Relaxed structures: FeCo5

Films of FeCo5 with (10-10) faces were cut to different thicknesses. Each has the bulk's composition, and bare surfaces. Indices refer to the conventional cell of the ordered crystal (P-3m1). On the cubic axes of the simpler crystal in which Fe and Co aren't told apart, (10-10) is of the type {211}. The in-plane lattice was held at the bulk's, and all atoms relaxed.

FeCo5 (P-3m1), spin-polarized, relaxed in PBEsol:
{"group": "P-3m1", "cell": {"a": 3.922, "c": 4.814}, "sites": [["Co", "1b", 0, 0, 0.5], ["Co", "2d", "1/3", "2/3", 0.1585], ["Co", "2d", "1/3", "2/3", 0.6549], ["Fe", "1a", 0, 0, 0]]}

The (10-10) surface of FeCo5 (P-3m1), 6.8 Å film, spin-polarized, relaxed in PBEsol:
12
Lattice="3.9219 0 0 0 4.8143 0 0 0 18.6612" pbc="T T F"
Co 0 0.608 6.849
Co 0 3.003 6.85
Co 1.961 1.806 7.523
Fe 1.961 4.214 7.524
Co 0 1.811 8.936
Co 0 4.204 8.959
Co 1.961 0.61 9.702
Co 1.961 3.003 9.725
Fe 0 0.6 11.137
Co 0 3.009 11.139
Co 1.961 1.812 11.811
Co 1.961 4.206 11.812

The (10-10) surface of FeCo5 (P-3m1), 10.2 Å film, spin-polarized, relaxed in PBEsol:
18
Lattice="3.9219 0 0 0 4.8143 0 0 0 22.0579" pbc="T T F"
Co 0 0.681 6.734
Co 0 3.089 6.764
Co 1.961 1.992 7.504
Fe 1.961 4.424 7.544
Co 0 1.764 8.8
Co 0 4.159 8.837
Co 1.961 3.146 9.786
Co 1.961 0.778 9.883
Fe 0 0 11.029
Co 0 2.407 11.029
Co 1.961 4.036 12.175
Co 1.961 1.668 12.272
Co 0 0.656 13.221
Co 0 3.051 13.258
Fe 1.961 0.39 14.514
Co 1.961 2.822 14.553
Co 0 1.726 15.294
Co 0 4.133 15.324

The (10-10) surface of FeCo5 (P-3m1), 13.6 Å film, spin-polarized, relaxed in PBEsol:
24
Lattice="3.9219 0 0 0 4.8143 0 0 0 25.4546" pbc="T T F"
Co 0 0.01 6.994
Co 0 2.404 6.994
Co 1.961 1.208 7.665
Fe 1.961 3.615 7.663
Co 0 1.216 9.083
Co 0 3.605 9.097
Co 1.961 0.012 9.838
Co 1.961 2.408 9.874
Fe 0 0 11.267
Co 0 2.409 11.269
Co 1.961 1.213 12.014
Co 1.961 3.609 12.023
Co 0 1.206 13.432
Co 0 3.602 13.441
Fe 1.961 0 14.187
Co 1.961 2.406 14.186
Co 0 2.406 15.58
Co 0 4.802 15.616
Co 1.961 1.209 16.357
Co 1.961 3.598 16.372
Fe 0 1.199 17.792
Co 0 3.607 17.79
Co 1.961 2.411 18.461
Co 1.961 4.804 18.461
